Au2Cu2SnBi (I4mm)

The starting structure is that of CuAuSn (I4/mmm), with 1/2 of the Sn replaced by Bi in one ordered arrangement.

Method
Our DFT code relaxed the cell in r2SCAN, with our DFT code's soft PAW datasets, plane waves to 500 eV, Gaussian smearing of 0.1 eV. A copy was also relaxed with PBEsol (our DFT code) and the machine-learned potential MACE-MPA-0.

Computing times, on virtual CPUs of a shared AMD EPYC server
Method | k-points | One run
r2SCAN (our DFT code) | 9×9×9 | 1.7 min on 1 CPU
r2SCAN (VASP) | 9×9×9 | not given
PBEsol (our DFT code) | 9×9×9 | 70 s on 1 CPU
r2SCAN+rVV10 (our DFT code) | 9×9×9 | 60 s on 1 CPU
HSE06 (our DFT code) | 9×9×9 | 56 s on 12 CPUs
MACE-MPA-0 | n/a | under 1 s on 1 CPU
One run is the wall time to compute the 6-atom cell from scratch, at fixed geometry with those k-points, plus any analysis of its bands, orbitals and charges, which differs between methods.

The density of states is a broadened average over interpolated bands, and can be 20% or more from the value at the Fermi level itself.

Structure
The crystal is tetragonal (I4mm). Its primitive cell in extended XYZ format, in Å:
6
Lattice="0 -4.2493 0 -4.2493 0 0 2.1246 -2.1246 -6.3739" pbc="T T T"
Cu -2.125 -4.249 -0.032
Cu 0 -2.125 -0.032
Sn -2.125 -2.125 -1.965
Au 0 -4.249 -1.544
Au -2.125 -2.125 -4.765
Bi 0 -4.249 -4.41

Properties
Method | Formation energy (eV/atom) | Volume per atom (Å³) | Density of states at E_F (states/eV per atom) | Highest phonon at Γ (cm⁻¹)
r2SCAN | 0.003 | 19.18 | 0.30 | n/a
PBEsol | −0.048 | 18.75 | 0.31 | 192
MACE-MPA-0 | −0.039 | 19.88 | n/a | 162

It has no band gap in r2SCAN. It has none in HSE06 either.

Stability
At 0 K, PBEsol finds a vibration that is very soft or unstable.